Computed properties of Mo3Mn3Sn2 (Pm)

The starting structure is that of Mn3Sn (P6_3/mmc), with 1/2 of the Mn replaced by Mo in one ordered arrangement.

How was it computed?
VASP relaxed the cell in LDA, with PBE PAW potentials (Mn_pv, Mo_sv, Sn_d), a 500 eV cutoff, Gaussian smearing of 0.1 eV. That geometry also served for r2SCAN (VASP). A copy was also relaxed with the machine-learned potential MACE-MPA-0.

Computing times, on virtual CPUs of a shared server
Method | k-points | One run
LDA (VASP) | 7×9×8 | 64 s on 16 CPUs
r2SCAN (VASP) | 7×9×8 | 2.6 min on 12 CPUs
MACE-MPA-0 | n/a | under 1 s on 1 CPU
One run is the wall time to compute the 8-atom cell from scratch, at fixed geometry with those k-points, plus any analysis of its bands, orbitals and charges, which differs between methods.

The density of states is a broadened average over interpolated bands, and can be 20% or more from the value at the Fermi level itself. The properties listed below are for a state with no moment on Mn. The formation energy's elemental references include antiferromagnetic fcc Mn. The k-mesh alone can make changes of about 3% in the density of states, so its trend here is hardly resolved.

What does the calculation predict?
Property | LDA | MACE-MPA-0 | r2SCAN
Formation energy (eV/atom) | 0.159 | 0.114 | n/a
Volume per atom (Å³) | 14.36 | 15.59 | n/a
Bulk modulus (GPa) | n/a | 113 | n/a
Density of states at E_F (states/eV per atom) | 0.85 | n/a | 0.68

It has no band gap in LDA, and the states at the Fermi level are mainly Mn d and Mo d.

What is known of its stability?
At 0 K, MACE-MPA-0 finds no imaginary vibration in a supercell of 64 atoms. In LDA it is unstable against its elements.

Where are the atoms?
The crystal is monoclinic (Pm). Its primitive cell in JSON:
{"lattice_angstrom": [[6.0767, 0.0, -0.0269], [0.0, 4.2831, 0.0], [-3.0628, 0.0, 4.4286]], "species": ["Mn", "Mn", "Mn", "Mo", "Mo", "Mo", "Sn", "Sn"], "fractional": [[0.8682, 0.0, 0.1879], [0.1358, 0.5, 0.8212], [0.6268, 0.5, 0.7518], [0.8654, 0.0, 0.7543], [0.371, 0.0, 0.233], [0.1172, 0.5, 0.2482], [0.6712, 0.5, 0.2882], [0.3444, 0.0, 0.7155]]}